Crystal record: ZrFeSi2 (Immm)

The starting structure is that of ZrMnSi2 (Immm), with Mn replaced by Fe.

VASP relaxed the atoms and the lattice in PBE, with PBE PAW potentials (Si, Fe_pv, Zr_sv), a 520 eV cutoff, Gaussian smearing of 0.1 eV and 5×5×5 k-points along the computed cell's own vectors. The spins are collinear and spin–orbit coupling is left out, so no moment has an orbital part. An atom's moment is the part within a sphere round it, so the atoms' moments needn't add up to the cell's. In a test, a search of spin orders like the one below ended with antiparallel spins for three in four known antiferromagnets, and with parallel ones for seven in eight ferromagnets.

Computing times, on virtual CPUs of a shared Intel Xeon server
Method | k-points | Work | Runs | Total CPU time
PBE (VASP) | 5×5×5 | 1 cell of 24 atoms, relaxed | 4 | 6.5 h
A total includes any relaxation, mostly from another method's geometry, and further runs for band edges, spin states, other properties or references, whose cells and meshes can differ.

The PBE formation energy is against the pure elements, each relaxed by the same method, and has no fitted corrections. In a test on known compounds, such values lay typically 0.05 eV per atom from measured enthalpies, and over 0.18 in one case of ten. It doesn't show whether the crystal is stable against other compounds.

The crystal is orthorhombic (Immm). Its 24-atom cell in POSCAR format:
ZrFeSi2
1.0
-5.1685 0 0
0 7.7442 0
2.5843 -3.8721 -8.5598
Si Fe Zr
12 6 6
Direct
0.2431 0 0
0.7569 0 0
0.7534 0.5 0
0.2466 0.5 0
0.7973 0.7973 0.5947
0.2027 0.2027 0.4053
0.2147 0.7147 0.4294
0.7853 0.2853 0.5706
0.6398 0.9888 0.2796
0.3602 0.0112 0.7204
0.3602 0.7092 0.7204
0.6398 0.2908 0.2796
0 0 0.5
0.5 0 0.5
0 0.5 0.5
0.5 0.5 0.5
0.5 0.2451 0
0.5 0.7549 0
0.9044 0.1645 0.8087
0.0956 0.8355 0.1913
0.0956 0.3557 0.1913
0.9044 0.6443 0.8087
0.3584 0.3584 0.7167
0.6416 0.6416 0.2833

Spin moments in μB, in the same order of atoms:
PBE: 0.00 0.00 0.00 0.00 0.00 0.00 0.00 0.00 0.00 0.00 0.00 0.00 0.18 0.18 0.18 0.18 0.00 0.00 0.00 0.00 0.00 0.00 −0.01 −0.01

Property | Method and value
Net spin moment of the 24-atom cell | PBE gives 0.67 μB
Formation energy | PBE gives −0.715 eV/atom
Volume | PBE gives 14.28 Å³ per atom

In PBE the state given has parallel spins, and no gap or one of under 0.1 eV. Its spins started with sizes of 3 μB on Fe. The crystal was first relaxed from a start with parallel spins, and two other patterns of signs were then tried at that geometry. The first state is the one given. The nearest other had no atom with a moment of 0.1 μB or more, with a net moment of 0.00 μB for this cell, and lay within 1 meV per atom of Fe of it, above or below. So small a difference leaves the true order open. The relaxation kept the symmetry of the atoms and their starting spins. Any distortions of under 0.02 Å were then averaged out.